Crystal record: Al3AsN2 (Cmc21)

This crystal was built from AlN (P63mc) by replacing 33.3% of the N by P in an ordered pattern, then replacing P by As.

How was it computed?
We optimised the atoms and lattice with plane-wave PBE in Quantum ESPRESSO, keeping the symmetry. We then ran the hybrid HSE06@PBE (GPAW) and BLYP (VASP) on the result. For comparison we relaxed it with the machine-learned potential MACE-MPA-0.

Computing times, on virtual CPUs of a shared server
Method | k-points | One run
PBE (Quantum ESPRESSO) | 5×5×5 | 2.2 min on 2 CPUs
BLYP (VASP) | 5×5×5 | not given
HSE06@PBE (GPAW) | 3×3×3 | not given
MACE-MPA-0 | n/a | 1.2 s on 1 CPU
One run is the wall time to compute the 12-atom cell from scratch, at fixed geometry with those k-points, plus any analysis of its bands, orbitals and charges, which differs between methods.

The HSE06@PBE k-mesh misses a band edge, which was reached by a step of 0.70 eV along the PBE bands. In PBE, the valence edge lies off the points of symmetry and was only roughly located, which at times puts the hole mass 10% or more off.

Where are the atoms?
Orthorhombic, Cmc21 (No. 36), with a = 10.388 Å, b = 5.862 Å, c = 5.425 Å
As 4a (0, 0.323, 0.116)
N 8b (0.3211, 0.347, 0.116)
Al 4a (0, 0.743, 0.070), 8b (0.3027, 0.356, 0.471)

What does the calculation predict?
Property | Method and value
Band gap (eV) | PBE gives 1.91, HSE06@PBE gives 2.71, BLYP gives 2.05
Formation energy (eV/atom) | PBE gives −0.912, MACE-MPA-0 gives −0.960
Volume per atom (Å³) | PBE gives 13.76, MACE-MPA-0 gives 13.75
Bulk modulus (GPa) | MACE-MPA-0 gives 145
Harmonic-mean electron mass (m_e) | PBE gives 0.343, BLYP gives 0.354
Harmonic-mean hole mass (m_e) | PBE gives 0.89, BLYP gives 0.97

In PBE the gap is indirect; the valence edge is mainly As p.

What is known of its stability?
At 0 K, MACE-MPA-0 finds no imaginary vibration in a supercell of 24 atoms.